Relaxed structures: AlB5N6

Biaxial strain was applied to AlB5N6 in the (001) plane. Positive strain is tensile. Indices refer to the conventional cell of the ordered crystal (Cm). On the hexagonal axes of the simpler crystal in which B and Al aren't told apart, (001) is of the type {0001}. The atoms and the rest of the lattice relaxed, so that the only stress is the imposed one.

AlB5N6 (Cm), +0.8% biaxial strain in the (001) plane, relaxed in LDA (VASP):
{"group": "Cm", "cell": {"a": 13.918, "b": 2.636, "c": 4.29, "beta": 90.26}, "sites": [["Al", "2a", 0.3882, 0.5, 0.9933], ["B", "2a", 0.0607, 0.5, 0.9957], ["B", "2a", 0.1113, 0, 0.4986], ["B", "2a", 0.2155, 0, 0.9948], ["B", "2a", 0.2726, 0.5, 0.5034], ["B", "2a", 0.449, 0, 0.5106], ["N", "2a", 0.0573, 0.5, 0.3698], ["N", "2a", 0.1124, 0, 0.8724], ["N", "2a", 0.2204, 0, 0.3696], ["N", "2a", 0.2634, 0.5, 0.8649], ["N", "2a", 0.3876, 0.5, 0.4182], ["N", "2a", 0.4617, 0, 0.8587]]}

AlB5N6 (Cm), +1.6% biaxial strain in the (001) plane, relaxed in LDA (VASP):
{"group": "Cm", "cell": {"a": 14.028, "b": 2.657, "c": 4.28, "beta": 90.28}, "sites": [["Al", "2a", 0.1117, 0, 0.0092], ["B", "2a", 0.0508, 0.5, 0.4896], ["B", "2a", 0.2277, 0, 0.4965], ["B", "2a", 0.2847, 0.5, 0.005], ["B", "2a", 0.3886, 0.5, 0.501], ["B", "2a", 0.4393, 0, 0.004], ["N", "2a", 0.0381, 0.5, 0.1405], ["N", "2a", 0.1123, 0, 0.5818], ["N", "2a", 0.2368, 0, 0.1345], ["N", "2a", 0.2797, 0.5, 0.6303], ["N", "2a", 0.3876, 0.5, 0.1274], ["N", "2a", 0.4426, 0, 0.63]]}

AlB5N6 (Cm), +2.4% biaxial strain in the (001) plane, relaxed in LDA (VASP):
{"group": "Cm", "cell": {"a": 14.139, "b": 2.678, "c": 4.269, "beta": 90.3}, "sites": [["Al", "2a", 0.3884, 0.5, 0.9881], ["B", "2a", 0.0606, 0.5, 0.9964], ["B", "2a", 0.1114, 0, 0.4995], ["B", "2a", 0.2151, 0, 0.9953], ["B", "2a", 0.272, 0.5, 0.5036], ["B", "2a", 0.4494, 0, 0.5102], ["N", "2a", 0.0576, 0.5, 0.3701], ["N", "2a", 0.1124, 0, 0.8727], ["N", "2a", 0.2201, 0, 0.3698], ["N", "2a", 0.2631, 0.5, 0.8659], ["N", "2a", 0.3878, 0.5, 0.4182], ["N", "2a", 0.4621, 0, 0.8603]]}

AlB5N6 (Cm), +2.4% biaxial strain in the (001) plane, other dimensions held, relaxed in LDA (VASP):
{"group": "Cm", "cell": {"a": 14.139, "b": 2.678, "c": 4.301, "beta": 90.25}, "sites": [["Al", "2a", 0.3885, 0.5, 0.9903], ["B", "2a", 0.0605, 0.5, 0.9959], ["B", "2a", 0.1114, 0, 0.4991], ["B", "2a", 0.2152, 0, 0.9948], ["B", "2a", 0.2721, 0.5, 0.5038], ["B", "2a", 0.4493, 0, 0.5109], ["N", "2a", 0.0575, 0.5, 0.3699], ["N", "2a", 0.1124, 0, 0.8725], ["N", "2a", 0.2202, 0, 0.3696], ["N", "2a", 0.2633, 0.5, 0.8654], ["N", "2a", 0.3879, 0.5, 0.4181], ["N", "2a", 0.4619, 0, 0.8597]]}
